Relaxed structures: Ca2Ag3Ga4Al

One point defect at a time was put into Ca2Ag3Ga4Al: Al-on-Ca antisite; O interstitial. The perfect cell has 30 atoms. Its lattice was held, and the atoms relaxed.

Ca2Ag3Ga4Al (P-4m2), relaxed in r2SCAN:
{"group": "P-4m2", "cell": {"a": 4.184, "c": 11.569}, "sites": [["Ag", "1a", 0, 0, 0], ["Ag", "2g", 0, 0.5, 0.3583], ["Al", "1b", 0.5, 0.5, 0], ["Ca", "2g", 0, 0.5, 0.7543], ["Ga", "1c", 0.5, 0.5, 0.5], ["Ga", "1d", 0, 0, 0.5], ["Ga", "2g", 0, 0.5, 0.1383]]}

Ca2Ag3Ga4Al (P-4m2), relaxed in PBEsol:
{"group": "P-4m2", "cell": {"a": 4.141, "c": 11.545}, "sites": [["Ag", "1a", 0, 0, 0], ["Ag", "2g", 0, 0.5, 0.358], ["Al", "1b", 0.5, 0.5, 0], ["Ca", "2g", 0, 0.5, 0.755], ["Ga", "1c", 0.5, 0.5, 0.5], ["Ga", "1d", 0, 0, 0.5], ["Ga", "2g", 0, 0.5, 0.1395]]}

A neutral Al-on-Ca antisite in Ca2Ag3Ga4Al (P-4m2), 30-atom cell, relaxed in r2SCAN:
30
Lattice="4.1836 4.1836 0 -4.1836 8.3672 0 0 0 11.5687" pbc="T T T"
Ag 0.009 0.016 0.033
Al -2.042 6.321 0.098
Ag 0.03 8.41 0.104
Ga -1.993 4.159 1.656
Ga 2.161 4.285 1.68
Ga -2.11 8.498 1.676
Al 0.135 2.245 2.037
Ca 0.003 6.346 2.906
Ca 0.073 10.474 2.91
Ag 1.47 3.563 4.016
Ag -1.811 3.984 4.192
Ag -2.248 8.609 4.222
Ga 3.904 4.067 5.623
Ga 1.975 5.998 5.639
Ga -2.062 6.293 5.651
Ga 0.06 8.394 5.656
Ga -0.018 4.239 6.084
Ga -2.025 10.443 6.078
Ag -0.131 1.948 7.358
Ag -0.035 6.452 7.458
Ag 0.188 10.438 7.465
Ca 2.053 4.143 8.76
Ca -2.037 4.215 8.78
Ca -2.051 8.433 8.78
Ga -0.009 2.067 9.934
Ga -0.007 6.365 9.997
Ga 0.099 10.472 10.009
Al 2.146 2.168 11.515
Ag 0.07 4.212 11.507
Al 2.086 6.301 11.561

A neutral Al-on-Ca antisite in Ca2Ag3Ga4Al (P-4m2), 30-atom cell, relaxed in PBEsol:
30
Lattice="4.1409 4.1409 0 -4.1409 8.2819 0 0 0 11.5446" pbc="T T T"
Ag -4.131 8.287 0.039
Al -2.02 6.26 0.079
Ag 0.043 8.321 0.072
Ga -1.982 4.138 1.644
Ga 2.147 4.246 1.715
Ga -2.062 8.403 1.655
Al 0.07 2.18 2.19
Ca 0.013 6.291 2.884
Ca 0.092 10.379 2.879
Ag 1.48 3.534 4.049
Ag -1.744 3.933 4.147
Ag -2.237 8.59 4.167
Ga 3.883 4.029 5.596
Ga 1.957 5.955 5.625
Ga -2.035 6.26 5.582
Ga 0.076 8.321 5.601
Ga -0.038 4.161 6.093
Ga -2.029 10.312 6.1
Ag -0.153 1.899 7.385
Ag -0.054 6.395 7.413
Ag 0.207 10.333 7.424
Ca 2.018 4.088 8.75
Ca -2.018 4.162 8.771
Ca -2.031 8.352 8.782
Ga -0.016 2.04 9.929
Ga -0.011 6.286 9.94
Ga 0.089 10.366 9.955
Al 2.122 2.155 11.508
Ag 0.077 4.165 11.509
Al 2.049 6.233 11.539

A neutral O interstitial in Ca2Ag3Ga4Al (P-4m2), 30-atom cell, relaxed in r2SCAN:
31
Lattice="4.1836 4.1836 0 -4.1836 8.3672 0 0 0 11.5687" pbc="T T T"
Ag -0.05 4.242 0.027
Ag -0.127 8.28 0.06
Ga -2.237 8.017 1.643
Ga 2.036 8.341 1.634
O 2.039 2.501 1.676
Ga 2.113 4.453 1.774
Ca 0.117 2.17 2.902
Ca -0.241 10.366 2.874
Ca -0.063 6.277 2.952
Ag 2.015 8.389 4.15
Ag -2.223 8.23 4.171
Ag 2.09 4.353 4.346
Ga 2.03 2.055 5.727
Ga -0.092 4.165 5.817
Ga -0.095 8.384 5.77
Ga -2.231 6.225 5.899
Ga 2.083 6.423 5.937
Ga -0.009 12.517 5.909
Ag -0.074 6.287 7.396
Ag 0.037 2.097 7.484
Ag -0.175 10.394 7.496
Ca 2.063 4.218 8.748
Ca -2.196 8.288 8.748
Ca 2.016 8.367 8.726
Ga -0.064 6.261 9.923
Ga -0.051 2.143 10.015
Ga -0.104 10.424 10.023
Al -2.177 6.129 11.48
Al 2.014 6.305 11.512
Ag 4.162 4.213 11.556
Al -2.15 10.297 11.551

A neutral O interstitial in Ca2Ag3Ga4Al (P-4m2), 30-atom cell, relaxed in PBEsol:
31
Lattice="4.1409 4.1409 0 -4.1409 8.2819 0 0 0 11.5446" pbc="T T T"
Ag -0.036 4.203 0.043
Ag -0.129 8.195 0.066
O 2.019 2.373 1.707
Ga 2.097 4.373 1.747
Ga -2.226 7.963 1.664
Ga 2.01 8.265 1.653
Ca 0.096 2.152 2.896
Ca -0.06 6.211 2.932
Ca -0.228 10.251 2.888
Ag -2.225 8.141 4.179
Ag 2.003 8.292 4.157
Ag 2.089 4.317 4.289
Ga 2.006 2.055 5.698
Ga -0.057 4.14 5.79
Ga -0.105 8.284 5.753
Ga 4.107 4.125 5.914
Ga -2.206 6.152 5.895
Ga 2.067 6.332 5.93
Ag -0.073 6.223 7.395
Ag 0.054 2.104 7.469
Ag -0.187 10.284 7.471
Ca 2.052 4.191 8.743
Ca -2.183 8.204 8.738
Ca 1.997 8.281 8.702
Ga -0.065 6.203 9.895
Ga -0.053 2.139 9.975
Ga -0.094 10.3 9.978
Ag 4.107 4.161 11.515
Al -2.152 6.074 11.459
Al 1.999 6.257 11.489
Al -2.131 10.238 11.504
